Tetragonal HfNbGe2O8 from first principles

This crystal was built from HfZrTi2O8 (P222; itself made from HfO2 by substitution) by replacing Zr by Nb, then replacing Ti by Ge.

Method
The geometry is from PBEsol (Quantum ESPRESSO, 45 Ry cutoff) under symmetry constraints. Values from the machine-learned potential MACE-MPA-0 follow a separate relaxation.

Computing times, on virtual CPUs of a shared server
Method | k-points | One run
PBEsol (Quantum ESPRESSO) | 6×6×6 | 87 s on 4 CPUs
r2SCAN (VASP) | 6×6×6 | not given
MACE-MPA-0 | n/a | under 1 s on 1 CPU
One run is the wall time to compute the 12-atom cell from scratch, at fixed geometry with those k-points, plus any analysis of its bands, orbitals and charges, which differs between methods.

The density of states is a broadened average over interpolated bands, and can be 20% or more from the value at the Fermi level itself.

Structure
The crystal is tetragonal (P422). Its primitive cell in extended XYZ format, in Å:
12
Lattice="0 0 -5.0684 0 4.6525 0 5.0684 0 0" pbc="T T T"
O 3.476 1.201 -3.486
O 4.116 1.201 -0.942
O 1.592 1.201 -1.582
O 0.952 1.201 -4.126
O 3.476 3.451 -1.582
O 4.116 3.451 -4.126
O 1.592 3.451 -3.486
O 0.952 3.451 -0.942
Ge 0 0 0
Ge 2.534 0 -2.534
Nb 2.534 2.326 0
Hf 0 2.326 -2.534

Stability
At 0 K, MACE-MPA-0 finds no imaginary vibration at the zone centre.

Properties
Method | Formation energy (eV/atom) | Volume per atom (Å³) | Bulk modulus (GPa) | Density of states within 0.4 eV of E_F (states/eV per atom)
PBEsol | −2.375 | 9.96 | n/a | 0.20
MACE-MPA-0 | −2.453 | 10.25 | 219 | n/a

It has no band gap in PBEsol, and the states at the Fermi level are mainly Nb d.